Crystal record: InGa3PSb2As (Pmm2)

This crystal was built from InGa3PAs3 (Pmm2; itself made from GaAs by substitution) by replacing 66.7% of the As by Sb in an ordered pattern.

We optimised the atoms and lattice with plane-wave HSE06 in our DFT code, keeping the symmetry. For comparison we relaxed it with r2SCAN (our DFT code) and the machine-learned potential PET-MAD-S 1.6.

Computing times, on virtual CPUs of a shared AMD EPYC server
Method | k-points | One run
HSE06 (our DFT code) | 7×3×5 | 58 s on 4 CPUs
r2SCAN (our DFT code) | 7×3×5 | 66 s on 1 CPU
r2SCAN+D3(BJ) (VASP) | 7×3×5 | not given
PET-MAD-S 1.6 | n/a | under 1 s on 1 CPU
One run is the wall time to compute the 8-atom cell from scratch, at fixed geometry with those k-points, plus any analysis of its bands, orbitals and charges, which differs between methods.

Spin-orbit coupling is left out of the properties listed below, though the crystal holds Sb. The formation energy's elemental references include orthorhombic P.

data_InGa3PSb2As
_symmetry_space_group_name_H-M 'Pmm2'
_symmetry_Int_Tables_number 25
_cell_length_a 4.223
_cell_length_b 8.405
_cell_length_c 5.977
_cell_angle_alpha 90
_cell_angle_beta 90
_cell_angle_gamma 90
loop_
_atom_site_label
_atom_site_fract_x
_atom_site_fract_y
_atom_site_fract_z
P1 0 0.5 0.7747
Ga1 0 0.2507 0.9798
Ga2 0.5 0 0.5118
As1 0 0 0.7424
Sb1 0.5 0.2433 0.2402
In1 0.5 0.5 0.5309

Property | HSE06 | r2SCAN | PET-MAD-S 1.6
Band gap (eV) | 0.47 | 0.16 | n/a
Formation energy (eV/atom) | −0.285 | −0.284 | −0.288
Volume per atom (Å³) | 26.52 | 26.45 | 26.47
Bulk modulus (GPa) | n/a | n/a | 55

In HSE06 the gap is direct. PBEsol in our DFT code disagrees on the formation energy, giving −0.157 eV/atom. VdW-DF3-opt1 in the program Quantum ESPRESSO disagrees on the formation energy, giving −0.158 eV/atom.

At 0 K, HSE06 finds no imaginary vibration at the zone centre. Its HSE06 energy of mixing from InGa3PAs3 and InGa3PSb3 in the Pmm2 structure is +33 meV/atom.